Monoclinic HfSc5Ru8In2 from first principles

This crystal was derived from Hf3Ru4In (R-3m) by replacing 83.3% of the Hf by Sc in an ordered pattern.

Method
Structure relaxed by r2SCAN in our DFT code. Relaxed separately: the hybrid HSE06 (our DFT code), PBEsol (our DFT code) and the machine-learned potential PET-OMat-S.

Computing times, on virtual CPUs of a shared AMD EPYC server
Method | k-points | One run
r2SCAN (our DFT code) | 7×4×4 | 2.7 min on 1 CPU
r2SCAN (VASP) | 7×4×4 | not given
PBEsol (our DFT code) | 7×4×4 | 87 s on 1 CPU
r2SCAN+SOC (our DFT code) | 7×4×4 | 2.6 min on 6 CPUs
HSE06 (our DFT code) | 7×4×4 | 90 s on 8 CPUs
PET-OMat-S | n/a | under 1 s on 1 CPU
One run is the wall time to compute the 16-atom cell from scratch, at fixed geometry with those k-points, plus any analysis of its bands, orbitals and charges, which differs between methods.

HSE06 tends to make a metal's bands too wide and its moments too large, so a GGA is often nearer to measurement. The density of states is a broadened average over interpolated bands, and can be 20% or more from the value at the Fermi level itself.

Properties
Property | r2SCAN | HSE06 | PBEsol | PET-OMat-S
Formation energy (eV/atom) | −0.522 | −0.637 | −0.434 | −0.426
Volume per atom (Å³) | 16.37 | 16.27 | 16.02 | 16.67
Bulk modulus (GPa) | n/a | n/a | 172 | 151
Density of states within 0.4 eV of E_F (states/eV per atom) | 0.75 | 0.46 | 0.83 | n/a
Shear modulus (GPa) | n/a | n/a | 73 | 62
Debye temperature from elasticity (K) | n/a | n/a | 371 | 343

It has no band gap in r2SCAN, and the states at the Fermi level are mainly Ru d. It has none in HSE06 either.

Stability
At 0 K, PBEsol finds no imaginary vibration at the zone centre. Its r2SCAN energy of mixing from Hf3Ru4In and Sc3Ru4In in the R-3m structure is −12 meV/atom.

Structure
data_HfSc5Ru8In2
_symmetry_space_group_name_H-M 'P2/m'
_symmetry_Int_Tables_number 10
_cell_length_a 7.816
_cell_length_b 4.531
_cell_length_c 7.851
_cell_angle_alpha 90
_cell_angle_beta 109.61
_cell_angle_gamma 90
loop_
_atom_site_label
_atom_site_fract_x
_atom_site_fract_y
_atom_site_fract_z
Ru1 0.3689 0 0.1226
Ru2 0.3717 0.5 0.6247
Ru3 0.8758 0.5 0.1233
Ru4 0.1238 0 0.3719
In1 0.5 0.5 0
In2 0.5 0 0.5
Hf1 0 0 0
Sc1 0 0.5 0.5
Sc2 0.7435 0 0.2495
Sc3 0.2574 0.5 0.2542